Relaxed structures: WMoTe4

Sheets with different numbers of (001) layers were taken from layered WMoTe4, stacked as in the bulk. Indices refer to the conventional cell of the ordered crystal (Pmn21). Each sheet stands free in vacuum, and its atoms and in-plane lattice relaxed.

WMoTe4 (Pmn21), relaxed in r2SCAN+rVV10 (VASP):
{"group": "Pmn2_1", "cell": {"a": 3.501, "b": 6.303, "c": 14.308}, "sites": [["Mo", "2a", 0, 0.0388, 0.0151], ["Te", "2a", 0, 0.2102, 0.4056], ["Te", "2a", 0, 0.2983, 0.863], ["Te", "2a", 0, 0.6435, 0.1093], ["Te", "2a", 0, 0.8595, 0.6521], ["W", "2a", 0, 0.6035, 0.5003]]}

A sheet of WMoTe4 (Pmn21), 1 layer, relaxed in PBE+D3(BJ) (VASP):
6
Lattice="3.4336 0 0 0 6.2814 0 0 0 17.1603" pbc="T T F"
Te 0 4.43 6.492
Te 1.717 1.347 7.09
W 1.717 3.796 8.483
Mo 0 6.055 8.678
Te 0 2.227 10.069
Te 1.717 5.415 10.665

A sheet of WMoTe4 (Pmn21), 2 layers, relaxed in PBE+D3(BJ) (VASP):
12
Lattice="3.4531 0 0 0 6.2754 0 0 0 23.8864" pbc="T T F"
Te 0 4.435 6.441
Te 1.727 1.338 7.041
W 1.727 3.799 8.423
Mo 0 6.053 8.635
Te 0 2.241 9.979
Te 1.727 5.395 10.616
Te 1.727 1.852 13.27
Te 0 4.932 13.902
W 0 2.479 15.257
Mo 1.727 0.224 15.46
Te 1.727 4.043 16.844
Te 0 0.862 17.44

A sheet of WMoTe4 (Pmn21), 2 layers, relaxed in r2SCAN+rVV10 (VASP):
12
Lattice="3.4889 0 0 0 6.3003 0 0 0 23.8864" pbc="T T F"
Te 0 4.413 6.266
Te 1.744 1.318 6.857
W 1.744 3.79 8.23
Mo 0 6.048 8.438
Te 0 2.233 9.794
Te 1.744 5.407 10.403
Te 1.744 1.892 13.482
Te 0 4.981 14.088
W 0 2.511 15.451
Mo 1.744 0.253 15.656
Te 1.744 4.072 17.026
Te 0 0.886 17.617
